Relaxed structures: TiHfCN

One point defect at a time was put into TiHfCN: C vacancy; N vacancy; O interstitial. The perfect cell has 28 atoms. Its lattice was held, and the atoms relaxed.

TiHfCN (R3m), relaxed in r2SCAN (VASP):
{"group": "R3m", "cell": {"a": 3.144, "c": 15.361}, "sites": [["C", "3a", 0, 0, 0.7463], ["Hf", "3a", 0, 0, 0.4995], ["N", "3a", 0, 0, 0.2524], ["Ti", "3a", 0, 0, 0.0018]]}

A neutral C vacancy in TiHfCN (R3m), 28-atom cell, relaxed in r2SCAN (VASP):
{"group": "R3", "cell": {"a": 8.319, "c": 15.361}, "sites": [["C", "9b", 0.0491, 0.8086, 0.9205], ["C", "9b", 0.142, 0.4264, 0.2533], ["Hf", "3a", 0, 0, 0.5011], ["Hf", "9b", 0.0464, 0.803, 0.1635], ["Hf", "9b", 0.1426, 0.4291, 0.5014], ["N", "3a", 0, 0, 0.7477], ["N", "9b", 0.046, 0.8083, 0.4137], ["N", "9b", 0.1407, 0.427, 0.7471], ["Ti", "3a", 0, 0, 0.9975], ["Ti", "9b", 0.0464, 0.8077, 0.6643], ["Ti", "9b", 0.1281, 0.4145, 0.0026]]}

A neutral N vacancy in TiHfCN (R3m), 28-atom cell, relaxed in r2SCAN (VASP):
{"group": "R3", "cell": {"a": 8.319, "c": 15.361}, "sites": [["C", "3a", 0, 0, 0.3966], ["C", "9b", 0.0478, 0.8085, 0.0632], ["C", "9b", 0.1421, 0.4285, 0.3973], ["Hf", "3a", 0, 0, 0.6438], ["Hf", "9b", 0.0458, 0.8084, 0.309], ["Hf", "9b", 0.1375, 0.4239, 0.6449], ["N", "9b", 0.0471, 0.8087, 0.5572], ["N", "9b", 0.1426, 0.4284, 0.8902], ["Ti", "3a", 0, 0, 0.142], ["Ti", "9b", 0.0467, 0.7967, 0.8061], ["Ti", "9b", 0.1408, 0.4289, 0.1413]]}

A neutral O interstitial in TiHfCN (R3m), 28-atom cell, relaxed in r2SCAN (VASP):
{"group": "R3", "cell": {"a": 8.319, "c": 15.361}, "sites": [["C", "3a", 0, 0, 0.2689], ["C", "9b", 0.0486, 0.8115, 0.9209], ["C", "9b", 0.1457, 0.4291, 0.2525], ["Hf", "3a", 0, 0, 0.5002], ["Hf", "9b", 0.0482, 0.8065, 0.1682], ["Hf", "9b", 0.1448, 0.4285, 0.4999], ["N", "3a", 0, 0, 0.7464], ["N", "9b", 0.0435, 0.804, 0.4169], ["N", "9b", 0.1124, 0.3908, 0.7413], ["O", "3a", 0, 0, 0.1201], ["Ti", "3a", 0, 0, 0.9954], ["Ti", "9b", 0.0537, 0.8158, 0.6662], ["Ti", "9b", 0.1397, 0.4308, 0.9986]]}

A neutral O interstitial in TiHfCN (R3m), 28-atom cell, relaxed in PBEsol (VASP):
{"group": "R3", "cell": {"a": 8.265, "c": 15.249}, "sites": [["C", "3a", 0, 0, 0.2682], ["C", "9b", 0.0483, 0.8113, 0.9212], ["C", "9b", 0.1457, 0.4294, 0.2532], ["Hf", "3a", 0, 0, 0.4999], ["Hf", "9b", 0.0486, 0.8056, 0.168], ["Hf", "9b", 0.1446, 0.4288, 0.4999], ["N", "3a", 0, 0, 0.7459], ["N", "9b", 0.0445, 0.8051, 0.416], ["N", "9b", 0.1142, 0.3931, 0.7409], ["O", "3a", 0, 0, 0.1205], ["Ti", "3a", 0, 0, 0.9959], ["Ti", "9b", 0.0525, 0.8149, 0.6665], ["Ti", "9b", 0.1401, 0.4308, 0.9988]]}
